Relaxed structures: CdZnS2

In CdZnS2, every Zn atom was replaced by Mg, Sn or Hg. Each began in the structure of CdZnS2, and the atoms and the lattice relaxed within its symmetry.

CdSnS2 (P3m1), unstable to distortion according to a learned potential, relaxed in PBEsol (VASP):
{"group": "P3m1", "cell": {"a": 4.105, "c": 15.379}, "sites": [["Cd", "1a", 0, 0, 0.7366], ["Cd", "1c", "2/3", "1/3", 0.5182], ["S", "1a", 0, 0, 0.4647], ["S", "1a", 0, 0, 0.9053], ["S", "1c", "2/3", "1/3", 0.1827], ["S", "1c", "2/3", "1/3", 0.686], ["Sn", "1a", 0, 0, 0.2703], ["Sn", "1c", "2/3", "1/3", 0.9902]]}

CdSnS2 (P3m1), held on the lattice of CdZnS2, relaxed in PBEsol (VASP):
{"group": "P3m1", "cell": {"a": 3.937, "c": 13.073}, "sites": [["Cd", "1a", 0, 0, 0.7297], ["Cd", "1c", "2/3", "1/3", 0.5079], ["S", "1a", 0, 0, 0.4722], ["S", "1a", 0, 0, 0.9123], ["S", "1c", "2/3", "1/3", 0.1762], ["S", "1c", "2/3", "1/3", 0.6916], ["Sn", "1a", 0, 0, 0.2747], ["Sn", "1c", "2/3", "1/3", 0.9895]]}
